Re2Mn4O9 (P-3c1)

The starting structure is that of Zn4Nb2O9 (P-3c1), with Zn replaced by Mn, and Nb replaced by Re.

Method
VASP relaxed the atoms and the lattice in PBE+U, with PBE PAW potentials (O, Mn_pv, Re), a 520 eV cutoff, Gaussian smearing of 0.05 eV, U = 3.9 eV on Mn d and 5×5×2 k-points along the computed cell's own vectors. r2SCAN was run once at that geometry, with no U, from the same starting spins. The spins are collinear and spin–orbit coupling is left out, so no moment has an orbital part. An atom's moment is the part within a sphere round it, so the atoms' moments needn't add up to the cell's. In a test, such moments on V to Ni lay typically 0.2 to 0.4 μB from measured ordered moments. In a test, a search of spin orders like the one below ended with antiparallel spins for three in four known antiferromagnets, and with parallel ones for seven in eight ferromagnets.

Computing times, on virtual CPUs of a shared server
Method | k-points | Work | Runs | Total CPU time
PBE+U (VASP) | 5×5×2 | 1 cell of 30 atoms, relaxed | 10 | 13 h
r2SCAN (VASP) | 5×5×2 | 1 cell of 30 atoms, fixed geometry | 1 | 2.2 h
A total includes any relaxation, mostly from another method's geometry, and further runs for band edges, spin states, other properties or references, whose cells and meshes can differ.

In a metal, r2SCAN tends to overstate moments. The PBE+U formation energy is against the pure elements, each relaxed by the same method but with no U on Mn. It includes the fitted corrections of Wang et al. (2021) that the Materials Project uses: −0.687 eV for each O and −1.668 eV for each Mn. In a test on known compounds, such values lay typically 0.05 eV per atom from measured enthalpies, and over 0.18 in one case of ten. It doesn't show whether the crystal is stable against other compounds.

Structure
The crystal is trigonal (P-3c1). Its 30-atom cell in extended XYZ format, in Å:
30
Lattice="5.4099 0 0 -2.705 4.6851 0 0 0 13.8831" pbc="T T T"
O 0.822 1.424 10.412
O -1.883 3.261 10.412
O 3.766 0 10.412
O 1.883 3.261 3.471
O -0.822 1.424 3.471
O 1.644 0 3.471
O 1.964 3.168 8.166
O 1.684 0.117 8.166
O 4.467 1.4 8.166
O -0.741 1.517 12.659
O -1.021 4.568 12.659
O 1.762 3.285 12.659
O 0.943 1.4 1.224
O 3.726 0.117 1.224
O 3.446 3.168 1.224
O -1.762 3.285 5.717
O 1.021 4.568 5.717
O 0.741 1.517 5.717
Mn 0 3.123 0.373
Mn 2.705 1.562 6.569
Mn 2.705 1.562 13.511
Mn 0 3.123 7.314
Mn 0 3.123 11.315
Mn 2.705 1.562 9.51
Mn 2.705 1.562 2.568
Mn 0 3.123 4.374
Re 0 0 4.752
Re 0 0 2.19
Re 0 0 9.131
Re 0 0 11.693

Spin moments in μB, in the same order of atoms:
PBE+U: 0.00 0.00 0.00 0.00 0.00 0.00 0.02 0.02 0.02 −0.02 −0.02 −0.02 −0.02 −0.02 −0.02 0.02 0.02 0.02 4.56 −4.56 4.56 −4.56 −4.53 4.53 −4.53 4.53 0.79 −0.79 0.79 −0.79
r2SCAN: 0.00 0.00 0.00 0.00 0.00 0.00 0.00 0.00 0.00 0.00 0.00 0.00 0.00 0.00 0.00 0.00 0.00 0.00 4.44 −4.44 4.44 −4.44 −4.33 4.33 −4.33 4.33 1.06 −1.06 1.06 −1.06

Results
Property | Method and value
Net spin moment of the 30-atom cell | PBE+U gives 0.00 μB, r2SCAN gives 0.05 μB
Formation energy | PBE+U gives −1.928 eV/atom
Volume | PBE+U gives 11.73 Å³ per atom

In PBE+U the state given has antiparallel spins that cancel, and no gap or one of under 0.1 eV. Its spins started with sizes of 5 μB on Mn and 1 μB on Re. The crystal was first relaxed from a start with parallel spins, and two other patterns of signs were then tried at that geometry. The lower lay 17 meV per atom of Mn or Re below the first state, so it was relaxed in its turn and is the one given. The first had antiparallel spins that don't cancel, with a net moment of 36.00 μB for this cell. An order that wasn't tried may lie lower. The relaxation kept the symmetry of the atoms and their starting spins. Any distortions of under 0.02 Å were then averaged out.